Computed properties of Ag5NI2 (R-3m)

The starting structure is that of Li5NCl2 (R-3m), with Li replaced by Ag and Cl replaced by I.

Structure relaxed by PBEsol in a DFT program. Relaxed separately: the machine-learned potential PET-OMat-S and r2SCAN.

Computing times, on virtual CPUs of a shared Intel Xeon (Granite Rapids) server
Method | k-points | One run
PBEsol | 10×10×10 | 3.8 min on 1 CPU
r2SCAN | 10×10×10 | 2 min on 2 CPUs
PET-OMat-S | n/a | under 1 s on 1 CPU
One run is the wall time to compute the 8-atom cell from scratch, at fixed geometry with those k-points, plus any analysis of its bands, orbitals and charges, which differs between methods.

A machine-learned potential finds that this structure, once disturbed, distorts and gains at least 127 meV per atom. The density of states is a broadened average over interpolated bands, and can be 20% or more from the value at the Fermi level itself. The formation energy's elemental references include the I2 molecule.

The crystal is trigonal, R-3m (No. 166, hexagonal axes), with a = 4.157 Å, c = 34.470 Å. Its sites are N 3a (0, 0, 0); Ag 3b (0, 0, 1/2), 6c (0, 0, 0.0635), 6c (0, 0, 0.3153); I 6c (0, 0, 0.2181).

Property | PBEsol | PET-OMat-S | r2SCAN
Formation energy (eV/atom) | 0.342 | 0.322 | 0.293
Volume per atom (Å³) | 21.50 | 23.26 | 22.83
Density of states at E_F (states/eV per atom) | 0.19 | n/a | 0.15

It has no band gap in PBEsol, and the states at the Fermi level are mainly N p and Ag d.

At 0 K, PET-OMat-S finds it unstable, with imaginary vibration at the zone centre (down to 152i cm⁻¹). In PBEsol it is unstable against its elements.